Co2FeNbO6 (P21/c)

The starting structure is that of Mn2SbFeO6 (P21/c), with Sb replaced by Nb, and Mn replaced by Co.

Method
VASP relaxed the atoms and the lattice in PBE+U, with PBE PAW potentials (O, Fe_pv, Co, Nb_pv), a 520 eV cutoff, Gaussian smearing of 0.05 eV, U = 5.3 eV on Fe d, U = 3.32 eV on Co d and 5×4×3 k-points along the computed cell's own vectors. r2SCAN was run once at that geometry, with no U, from the same starting spins. The spins are collinear and spin–orbit coupling is left out, so no moment has an orbital part. An atom's moment is the part within a sphere round it, so the atoms' moments needn't add up to the cell's. In a test, such moments on V to Ni lay typically 0.2 to 0.4 μB from measured ordered moments. In a test, a search of spin orders like the one below ended with antiparallel spins for three in four known antiferromagnets, and with parallel ones for seven in eight ferromagnets.

Computing times, on virtual CPUs of a shared server
Method | k-points | Work | Runs | Total CPU time
PBE+U (VASP) | 5×4×3 | 1 cell of 20 atoms, relaxed | 14 | 7.5 h
r2SCAN (VASP) | 5×4×3 | 1 cell of 20 atoms, fixed geometry | 1 | 45 min
A total includes any relaxation, mostly from another method's geometry, and further runs for band edges, spin states, other properties or references, whose cells and meshes can differ.

The PBE+U formation energy is against the pure elements, each relaxed by the same method but with no U on Fe or Co. It includes the fitted corrections of Wang et al. (2021) that the Materials Project uses: −0.687 eV for each O, −2.256 eV for each Fe and −1.638 eV for each Co. In a test on known compounds, such values lay typically 0.05 eV per atom from measured enthalpies, and over 0.18 in one case of ten. It doesn't show whether the crystal is stable against other compounds.

Structure
The crystal is monoclinic (P21/c). Its 20-atom cell in POSCAR format:
Co2FeNbO6
1.0
5.2891 0 0.0012
0 5.2979 0
-5.2404 0 7.6541
O Fe Co Nb
12 2 4 2
Direct
0.3851 0.6702 0.0531
0.3851 0.8298 0.5531
0.6149 0.3298 0.9469
0.6149 0.1702 0.4469
0.7643 0.6751 0.4278
0.7643 0.8249 0.9278
0.2357 0.3249 0.5722
0.2357 0.1751 0.0722
0.1355 0.5796 0.2501
0.1355 0.9204 0.7501
0.8645 0.4204 0.7499
0.8645 0.0796 0.2499
0.5 0 0
0.5 0.5 0.5
0.2462 0.9706 0.2622
0.2462 0.5294 0.7622
0.7538 0.0294 0.7378
0.7538 0.4706 0.2378
0 0 0.5
0 0.5 0

Spin moments in μB, in the same order of atoms:
PBE+U: −0.02 −0.02 −0.02 −0.02 −0.03 −0.03 −0.03 −0.03 −0.01 −0.01 −0.01 −0.01 −4.30 −4.30 2.69 2.69 2.69 2.69 −0.02 −0.02
r2SCAN: −0.02 −0.02 −0.02 −0.02 −0.03 −0.03 −0.03 −0.03 −0.01 −0.01 −0.01 −0.01 −4.11 −4.11 2.62 2.62 2.62 2.62 −0.04 −0.04

Results
Net spin moment of the 20-atom cell: PBE+U gives 2.00 μB, r2SCAN gives 2.00 μB
Formation energy: PBE+U gives −1.948 eV/atom
Volume: PBE+U gives 10.73 Å³ per atom

In PBE+U the state given has antiparallel spins that don't cancel, and a gap at the computed k-points. Its spins started with sizes of 5 μB on Fe and 0.6 μB on Co. The crystal was first relaxed from a start with parallel spins, and two other patterns of signs were then tried at that geometry. The lower lay 31 meV per atom of Co or Fe below the first state, so it was relaxed in its turn and is the one given. The first had parallel spins, with a net moment of 22.00 μB for this cell. An order that wasn't tried may lie lower. The relaxation kept the symmetry of the atoms and their starting spins. Any distortions of under 0.02 Å were then averaged out.